Relaxed structures: SrCaTi2O6

Films of SrCaTi2O6 with (100) faces were cut to different thicknesses. Each has the bulk's composition, and bare surfaces. The in-plane lattice was held at the bulk's, and all atoms relaxed.

The (100) surface of SrCaTi2O6 (I-42m), 5.5 Å film, relaxed in PBE:
20
Lattice="7.8816 0 0 0 5.4741 0 0 0 17.9679" pbc="T T F"
O 7.764 1.263 6.693
O 4.058 4.211 6.693
Sr 1.97 0 7.265
Ca 5.911 0 7.493
O 1.97 2.737 7.882
Ti 7.853 2.514 7.95
O 5.911 2.737 8.021
Ti 3.969 2.96 7.95
O 3.977 0.997 8.327
O 7.845 4.477 8.327
O 0.036 1.74 9.641
O 3.905 3.734 9.641
O 1.97 0 9.947
Ti 3.913 0.223 10.018
Ti 0.028 5.251 10.018
O 5.911 0 10.086
Ca 1.97 2.737 10.475
Sr 5.911 2.737 10.703
O 3.823 1.474 11.275
O 0.117 4 11.275

The (100) surface of SrCaTi2O6 (I-42m), 8.2 Å film, relaxed in PBE:
30
Lattice="7.8816 0 0 0 5.4741 0 0 0 20.7049" pbc="T T F"
O 7.768 1.098 6.647
O 4.054 4.376 6.647
Sr 1.97 0 7.516
O 1.97 2.737 7.545
Ca 5.911 0 7.658
Ti 7.872 2.516 7.696
O 5.911 2.737 7.697
Ti 3.951 2.958 7.696
O 3.979 1.04 8.671
O 7.843 4.434 8.671
O 0.094 1.675 9.328
O 3.847 3.799 9.328
Ti 0.019 0 10.352
O 1.97 0 10.352
Ti 3.922 0 10.352
O 5.911 0 10.352
Ca 1.97 2.737 10.352
Sr 5.911 2.737 10.352
O 3.847 1.675 11.377
O 0.094 3.799 11.377
O 7.843 1.04 12.034
O 3.979 4.434 12.034
Ca 5.911 0 13.047
Ti 3.951 2.516 13.009
O 5.911 2.737 13.008
Ti 7.872 2.958 13.009
Sr 1.97 0 13.189
O 1.97 2.737 13.16
O 4.054 1.098 14.058
O 7.768 4.376 14.058

The (100) surface of SrCaTi2O6 (I-42m), 10.9 Å film, relaxed in PBE:
40
Lattice="7.8816 0 0 0 5.4741 0 0 0 23.442" pbc="T T F"
O 7.754 1.068 6.64
O 4.068 4.406 6.64
Sr 1.97 0 7.46
O 1.97 2.737 7.48
Ca 5.911 0 7.632
Ti 7.878 2.481 7.697
O 5.911 2.737 7.712
Ti 3.944 2.993 7.697
O 3.962 1.052 8.644
O 7.861 4.422 8.644
O 0.116 1.667 9.322
O 3.824 3.807 9.322
O 1.97 0 10.349
O 5.911 0 10.307
Ti 3.921 0.132 10.285
Ti 0.019 5.342 10.285
Ca 1.97 2.737 10.443
Sr 5.911 2.737 10.392
O 3.871 1.61 11.437
O 0.07 3.864 11.437
O 7.812 1.127 12.005
O 4.01 4.347 12.005
Ca 5.911 0 12.999
Sr 1.97 0 13.05
O 1.97 2.737 13.135
O 5.911 2.737 13.093
Ti 7.862 2.605 13.157
Ti 3.96 2.869 13.157
O 4.057 1.07 14.12
O 7.765 4.404 14.12
O 0.021 1.685 14.798
O 3.92 3.789 14.798
O 1.97 0 15.73
Ti 3.938 0.256 15.745
Ti 0.003 5.218 15.745
Ca 1.97 2.737 15.81
O 5.911 0 15.962
Sr 5.911 2.737 15.982
O 3.813 1.669 16.802
O 0.127 3.805 16.802
